Crystal record: Co2In3Si (Fd-3m)

The starting structure is that of Ni2Zn3Si (Fd-3m), with Ni replaced by Co, and Zn replaced by In.

Method
VASP relaxed the atoms and the lattice in PBE, with PBE PAW potentials (Si, Co, In_d), a 520 eV cutoff, Gaussian smearing of 0.1 eV and 4×4×4 k-points along the computed cell's own vectors. The spins are collinear and spin–orbit coupling is left out, so no moment has an orbital part. An atom's moment is the part within a sphere round it, so the atoms' moments needn't add up to the cell's.

Computing times, on virtual CPUs of a shared Intel Xeon server
Method | k-points | Work | Runs | Total CPU time
PBE (VASP) | 4×4×4 | 1 cell of 24 atoms, relaxed | 4 | 2.7 h
A total includes any relaxation, mostly from another method's geometry, and further runs for band edges, spin states, other properties or references, whose cells and meshes can differ.

The PBE formation energy is against the pure elements, each relaxed by the same method, and has no fitted corrections. In a test on known compounds, such values lay typically 0.05 eV per atom from measured enthalpies, and over 0.18 in one case of ten.

Structure
The crystal is cubic (Fd-3m). Its 24-atom cell in fractional coordinates:
a, b, c = 8.194, 8.194, 8.194 Å; α, β, γ = 60°, 60°, 60°
Si 0.625 0.125 0.125
Si 0.125 0.625 0.125
Si 0.125 0.125 0.625
Si 0.125 0.125 0.125
Co 0.2575 0.9142 0.9142
Co 0.9142 0.2575 0.9142
Co 0.9142 0.9142 0.2575
Co 0.9142 0.9142 0.9142
Co 0.9925 0.3358 0.3358
Co 0.3358 0.9925 0.3358
Co 0.3358 0.3358 0.9925
Co 0.3358 0.3358 0.3358
In 0.3027 0.3027 0.6973
In 0.6973 0.6973 0.3027
In 0.3027 0.6973 0.3027
In 0.6973 0.3027 0.6973
In 0.6973 0.3027 0.3027
In 0.3027 0.6973 0.6973
In 0.9473 0.9473 0.5527
In 0.5527 0.5527 0.9473
In 0.9473 0.5527 0.9473
In 0.5527 0.9473 0.5527
In 0.5527 0.9473 0.9473
In 0.9473 0.5527 0.5527

Spin moments in μB, in the same order of atoms:
PBE: 0.00 0.00 0.00 0.00 0.00 0.00 0.00 0.00 0.00 0.00 0.00 0.00 0.00 0.00 0.00 0.00 0.00 0.00 0.00 0.00 0.00 0.00 0.00 0.00

Results
Property | Method and value
Net spin moment of the 24-atom cell | PBE gives 0.00 μB
Formation energy | PBE gives 0.034 eV/atom
Volume | PBE gives 16.21 Å³ per atom

In PBE the state given has no atom with a moment of 0.1 μB or more, and no gap or one of under 0.1 eV. Its spins started with sizes of 2.5 μB on Co. The crystal was first relaxed from a start with parallel spins, and two other patterns of signs were then tried at that geometry. Both ended with much the same moments as the first. An order that wasn't tried may lie lower. The relaxation kept the symmetry of the atoms and their starting spins. Any distortions of under 0.02 Å were then averaged out.

As the formation energy is positive, the crystal is unstable against its elements in this method.